Relaxed structures: NbW3S5Se3

Sheets with different numbers of (100) layers were taken from layered NbW3S5Se3, stacked as in the bulk. Indices refer to the conventional cell of the ordered crystal (Cm). Each sheet stands free in vacuum, and its atoms and in-plane lattice relaxed.

A sheet of NbW3S5Se3 (Cm), 1 layer, relaxed in PBE+D3(BJ) (VASP):
12
Lattice="3.2447 0 0 0 11.2562 0 0 0 16.4428" pbc="T T F"
Se 1.622 4.754 6.496
S 0 1.794 6.65
S 0 7.539 6.724
S 1.622 10.272 6.674
W 1.622 0.881 8.2
Nb 0 3.723 8.2
W 0 9.398 8.245
W 1.622 6.614 8.252
S 0 1.798 9.743
S 1.622 10.323 9.779
Se 1.622 4.693 9.936
Se 0 7.544 9.977

A sheet of NbW3S5Se3 (Cm), 2 layers, relaxed in PBE+D3(BJ) (VASP):
24
Lattice="3.2372 0 0 0 11.2316 0 0 0 22.5192" pbc="T T F"
Se 1.619 4.734 6.467
S 0 1.781 6.649
S 0 7.523 6.7
S 1.619 10.256 6.667
W 1.619 0.876 8.216
Nb 0 3.712 8.193
W 1.619 6.594 8.234
W 0 9.374 8.239
S 0 1.805 9.748
S 1.619 10.289 9.776
Se 1.619 4.677 9.916
Se 0 7.514 9.952
Se 0 0.042 12.59
S 1.619 2.836 12.793
S 0 5.58 12.759
S 1.619 8.353 12.753
W 0 1.914 14.32
W 1.619 4.696 14.316
W 0 7.432 14.29
Nb 1.619 10.264 14.296
S 1.619 8.343 15.848
S 0 5.613 15.864
Se 0 0.009 16.037
Se 1.619 2.841 16.047
